Relaxed structures: Zr4InC2S

In Zr4InC2S, every C atom was replaced by B, N or O. Each began in the structure of Zr4InC2S, and the atoms and the lattice relaxed within its symmetry.

Zr4InC2S (P-6m2), relaxed in LDA (VASP):
{"group": "P-6m2", "cell": {"a": 3.341, "c": 13.403}, "sites": [["C", "2h", "1/3", "2/3", 0.2727], ["In", "1e", "2/3", "1/3", 0], ["S", "1b", 0, 0, 0.5], ["Zr", "2g", 0, 0, 0.1831], ["Zr", "2i", "2/3", "1/3", 0.3663]]}

Zr4InC2S (P-6m2), relaxed in r2SCAN+D3(BJ)-ATM (our DFT code):
{"group": "P-6m2", "cell": {"a": 3.385, "c": 13.551}, "sites": [["C", "2h", "1/3", "2/3", 0.2737], ["In", "1e", "2/3", "1/3", 0], ["S", "1b", 0, 0, 0.5], ["Zr", "2g", 0, 0, 0.1837], ["Zr", "2i", "2/3", "1/3", 0.3654]]}

Zr4InB2S (P-6m2), relaxed in PBEsol (our DFT code):
{"group": "P-6m2", "cell": {"a": 3.453, "c": 13.632}, "sites": [["B", "2h", "1/3", "2/3", 0.2744], ["In", "1e", "2/3", "1/3", 0], ["S", "1b", 0, 0, 0.5], ["Zr", "2g", 0, 0, 0.1803], ["Zr", "2i", "2/3", "1/3", 0.3708]]}

Zr4InB2S (P-6m2), relaxed in LDA (VASP):
{"group": "P-6m2", "cell": {"a": 3.434, "c": 13.518}, "sites": [["B", "2h", "1/3", "2/3", 0.2736], ["In", "1e", "2/3", "1/3", 0], ["S", "1b", 0, 0, 0.5], ["Zr", "2g", 0, 0, 0.179], ["Zr", "2i", "2/3", "1/3", 0.3705]]}

Zr4InB2S (P-6m2), relaxed in r2SCAN+D3(BJ)-ATM (our DFT code):
{"group": "P-6m2", "cell": {"a": 3.481, "c": 13.713}, "sites": [["B", "2h", "1/3", "2/3", 0.2744], ["In", "1e", "2/3", "1/3", 0], ["S", "1b", 0, 0, 0.5], ["Zr", "2g", 0, 0, 0.1801], ["Zr", "2i", "2/3", "1/3", 0.3695]]}

Zr4InN2S (P-6m2), relaxed in PBEsol (our DFT code):
{"group": "P-6m2", "cell": {"a": 3.313, "c": 13.299}, "sites": [["In", "1e", "2/3", "1/3", 0], ["N", "2h", "1/3", "2/3", 0.2709], ["S", "1b", 0, 0, 0.5], ["Zr", "2g", 0, 0, 0.184], ["Zr", "2i", "2/3", "1/3", 0.3655]]}

Zr4InN2S (P-6m2), relaxed in LDA (VASP):
{"group": "P-6m2", "cell": {"a": 3.297, "c": 13.203}, "sites": [["In", "1e", "2/3", "1/3", 0], ["N", "2h", "1/3", "2/3", 0.2704], ["S", "1b", 0, 0, 0.5], ["Zr", "2g", 0, 0, 0.1833], ["Zr", "2i", "2/3", "1/3", 0.3652]]}

Zr4InN2S (P-6m2), relaxed in r2SCAN+D3(BJ)-ATM (our DFT code):
{"group": "P-6m2", "cell": {"a": 3.336, "c": 13.36}, "sites": [["In", "1e", "2/3", "1/3", 0], ["N", "2h", "1/3", "2/3", 0.271], ["S", "1b", 0, 0, 0.5], ["Zr", "2g", 0, 0, 0.1833], ["Zr", "2i", "2/3", "1/3", 0.3649]]}

Zr4InO2S (P-6m2), relaxed in PBEsol (our DFT code):
{"group": "P-6m2", "cell": {"a": 3.191, "c": 14.08}, "sites": [["In", "1e", "2/3", "1/3", 0], ["O", "2h", "1/3", "2/3", 0.2725], ["S", "1b", 0, 0, 0.5], ["Zr", "2g", 0, 0, 0.1743], ["Zr", "2i", "2/3", "1/3", 0.3722]]}

Zr4InO2S (P-6m2), relaxed in LDA (VASP):
{"group": "P-6m2", "cell": {"a": 3.177, "c": 13.943}, "sites": [["In", "1e", "2/3", "1/3", 0], ["O", "2h", "1/3", "2/3", 0.2716], ["S", "1b", 0, 0, 0.5], ["Zr", "2g", 0, 0, 0.1742], ["Zr", "2i", "2/3", "1/3", 0.3712]]}

Zr4InO2S (P-6m2), relaxed in r2SCAN+D3(BJ)-ATM (our DFT code):
{"group": "P-6m2", "cell": {"a": 3.194, "c": 14.326}, "sites": [["In", "1e", "2/3", "1/3", 0], ["O", "2h", "1/3", "2/3", 0.2734], ["S", "1b", 0, 0, 0.5], ["Zr", "2g", 0, 0, 0.1728], ["Zr", "2i", "2/3", "1/3", 0.3736]]}

Zr4InN2S (P-6m2), held on the lattice of Zr4InC2S, relaxed in r2SCAN (our DFT code):
{"group": "P-6m2", "cell": {"a": 3.396, "c": 13.593}, "sites": [["In", "1e", "2/3", "1/3", 0], ["N", "2h", "1/3", "2/3", 0.2726], ["S", "1b", 0, 0, 0.5], ["Zr", "2g", 0, 0, 0.1863], ["Zr", "2i", "2/3", "1/3", 0.3649]]}

Zr4InN2S (P-6m2), held on the lattice of Zr4InC2S, relaxed in PBEsol (our DFT code):
{"group": "P-6m2", "cell": {"a": 3.358, "c": 13.497}, "sites": [["In", "1e", "2/3", "1/3", 0], ["N", "2h", "1/3", "2/3", 0.2724], ["S", "1b", 0, 0, 0.5], ["Zr", "2g", 0, 0, 0.1867], ["Zr", "2i", "2/3", "1/3", 0.3658]]}

Zr4InN2S (P-6m2), held on the lattice of Zr4InC2S, relaxed in LDA (VASP):
{"group": "P-6m2", "cell": {"a": 3.341, "c": 13.403}, "sites": [["In", "1e", "2/3", "1/3", 0], ["N", "2h", "1/3", "2/3", 0.2718], ["S", "1b", 0, 0, 0.5], ["Zr", "2g", 0, 0, 0.186], ["Zr", "2i", "2/3", "1/3", 0.3654]]}

Zr4InN2S (P-6m2), held on the lattice of Zr4InC2S, relaxed in r2SCAN+D3(BJ)-ATM (our DFT code):
{"group": "P-6m2", "cell": {"a": 3.386, "c": 13.55}, "sites": [["In", "1e", "2/3", "1/3", 0], ["N", "2h", "1/3", "2/3", 0.2725], ["S", "1b", 0, 0, 0.5], ["Zr", "2g", 0, 0, 0.1859], ["Zr", "2i", "2/3", "1/3", 0.365]]}
